Relaxed structures: Sr3Al2O6

Biaxial strain was applied to Sr3Al2O6 in the (001) plane. Positive strain is tensile. Indices refer to the conventional cell of the ordered crystal (I4/mmm). The atoms and the rest of the lattice relaxed, so that the only stress is the imposed one.

Sr3Al2O6 (I4/mmm), -0.8% biaxial strain in the (001) plane, relaxed in r2SCAN (VASP):
{"group": "I4/mmm", "cell": {"a": 3.721, "c": 20.3}, "sites": [["Al", "4e", 0, 0, 0.3959], ["O", "4e", 0, 0, 0.3072], ["O", "8g", 0, 0.5, 0.0858], ["Sr", "2a", 0, 0, 0], ["Sr", "4e", 0, 0, 0.1829]]}

Sr3Al2O6 (I4/mmm), -0.8% biaxial strain in the (001) plane, relaxed in PBEsol (VASP):
{"group": "I4/mmm", "cell": {"a": 3.716, "c": 20.166}, "sites": [["Al", "4e", 0, 0, 0.3961], ["O", "4e", 0, 0, 0.3065], ["O", "8g", 0, 0.5, 0.0855], ["Sr", "2a", 0, 0, 0], ["Sr", "4e", 0, 0, 0.1828]]}

Sr3Al2O6 (I4/mmm), +0.8% biaxial strain in the (001) plane, relaxed in r2SCAN (VASP):
{"group": "I4/mmm", "cell": {"a": 3.781, "c": 20.132}, "sites": [["Al", "4e", 0, 0, 0.3959], ["O", "4e", 0, 0, 0.3069], ["O", "8g", 0, 0.5, 0.0859], ["Sr", "2a", 0, 0, 0], ["Sr", "4e", 0, 0, 0.1825]]}

Sr3Al2O6 (I4/mmm), +0.8% biaxial strain in the (001) plane, relaxed in PBEsol (VASP):
{"group": "I4/mmm", "cell": {"a": 3.776, "c": 19.996}, "sites": [["Al", "4e", 0, 0, 0.3961], ["O", "4e", 0, 0, 0.3062], ["O", "8g", 0, 0.5, 0.0856], ["Sr", "2a", 0, 0, 0], ["Sr", "4e", 0, 0, 0.1824]]}

Sr3Al2O6 (I4/mmm), +1.6% biaxial strain in the (001) plane, relaxed in r2SCAN (VASP):
{"group": "I4/mmm", "cell": {"a": 3.811, "c": 20.051}, "sites": [["Al", "4e", 0, 0, 0.396], ["O", "4e", 0, 0, 0.3069], ["O", "8g", 0, 0.5, 0.0859], ["Sr", "2a", 0, 0, 0], ["Sr", "4e", 0, 0, 0.1823]]}

Sr3Al2O6 (I4/mmm), +1.6% biaxial strain in the (001) plane, relaxed in PBEsol (VASP):
{"group": "I4/mmm", "cell": {"a": 3.806, "c": 19.914}, "sites": [["Al", "4e", 0, 0, 0.3961], ["O", "4e", 0, 0, 0.3061], ["O", "8g", 0, 0.5, 0.0857], ["Sr", "2a", 0, 0, 0], ["Sr", "4e", 0, 0, 0.1822]]}

Sr3Al2O6 (I4/mmm), +1.6% biaxial strain in the (001) plane, other dimensions held, relaxed in r2SCAN (VASP):
{"group": "I4/mmm", "cell": {"a": 3.811, "c": 20.218}, "sites": [["Al", "4e", 0, 0, 0.3957], ["O", "4e", 0, 0, 0.3071], ["O", "8g", 0, 0.5, 0.0861], ["Sr", "2a", 0, 0, 0], ["Sr", "4e", 0, 0, 0.1823]]}

Sr3Al2O6 (I4/mmm), +1.6% biaxial strain in the (001) plane, other dimensions held, relaxed in PBEsol (VASP):
{"group": "I4/mmm", "cell": {"a": 3.806, "c": 20.08}, "sites": [["Al", "4e", 0, 0, 0.3959], ["O", "4e", 0, 0, 0.3064], ["O", "8g", 0, 0.5, 0.0858], ["Sr", "2a", 0, 0, 0], ["Sr", "4e", 0, 0, 0.1823]]}
